Relaxed structures: NaCuH2O2

In NaCuH2O2, every O atom was replaced by S or Se. Each began in the structure of NaCuH2O2, and the atoms and the lattice relaxed within its symmetry.

NaCuH2O2 (C2), unstable to distortion according to a learned potential, relaxed in PBEsol (VASP):
{"group": "C2", "cell": {"a": 6.81, "b": 5.728, "c": 3.456, "beta": 105.73}, "sites": [["Cu", "2b", 0, 0.8247, 0.5], ["H", "4c", 0.2466, 0.5021, 0.0409], ["Na", "2b", 0, 0.3077, 0.5], ["O", "4c", 0.2456, 0.3428, 0.153]]}
